Monoclinic RhPoBr from first principles

The starting structure is a calculated one, made by putting other elements into a structure from the Materials Project or the Crystallography Open Database, with its cell estimated from like compounds, by learned potentials and a fit to DFT's volumes.

Method
VASP relaxed the cell in HSE06+D3, with PBE PAW potentials (Br, Rh_pv, Po_d), a 450 eV cutoff, Gaussian smearing of 0.02 eV, 25% exact exchange screened at 0.2 1/Å, Pulay mixing, and energies, forces and stresses corrected to twice the k-points along each axis by r2SCAN's change. A copy was also relaxed with r2SCAN+D3(BJ) (our DFT code).

Computing times, on virtual CPUs of a shared AMD EPYC server
Method | k-points | One run
HSE06+D3 (VASP) | 4×3×4 | not given
r2SCAN+D3(BJ) (our DFT code) | 6×4×6 | 78 s on 1 CPU
r2SCAN+rVV10 (VASP) | 6×4×6 | not given
HSE12 (VASP) | 4×2×4 | not given
One run is the wall time to compute the 6-atom cell from scratch, at fixed geometry with those k-points, plus any analysis of its bands, orbitals and charges, which differs between methods. Semilocal runs correct the energies, forces and stresses of HSE06+D3 (VASP) for a coarse k-mesh, and a single run's time leaves them out.

The formation energy's elemental references include the Br2 molecule. Spin-orbit coupling splits the 6p bands of Po by 2 eV or more, so the gaps, masses and densities of states of a method without it are rough. HSE06+D3 (VASP): In tests on layered crystals, this functional mostly had a layer's own lattice within 1%, but put the layers 2 to 3% too far apart. The HSE06+D3 k-mesh is coarse, which can put its gap about 0.05 eV off.

Structure
The crystal is monoclinic (C2/m). Its primitive cell in POSCAR format:
RhPoBr
1.0
0 3.7962 0
-3.1243 0 6.1066
6.7396 -1.8981 -0.2097
Br Rh Po
2 2 2
Direct
0.3708 0.0391 0.7415
0.6292 0.9609 0.2585
0.2491 0.2429 0.4981
0.7509 0.7571 0.5019
0.1341 0.4666 0.2682
0.8659 0.5334 0.7318

Properties
Band gap (eV): HSE06+D3 gives 1.27, r2SCAN+D3(BJ) gives 0.62
Formation energy (eV/atom): r2SCAN+D3(BJ) gives −0.518
Volume per atom (Å³): HSE06+D3 gives 25.62, r2SCAN+D3(BJ) gives 25.87

In HSE06+D3 the gap is indirect. BEEF-vdW in the program VASP disagrees on the volume per atom, giving 28.46 Å³. rVV10 in our DFT code disagrees on the band gap, giving 0.25 eV.

Stability
At 0 K, rVV10 in our DFT code finds no imaginary vibration at the zone centre.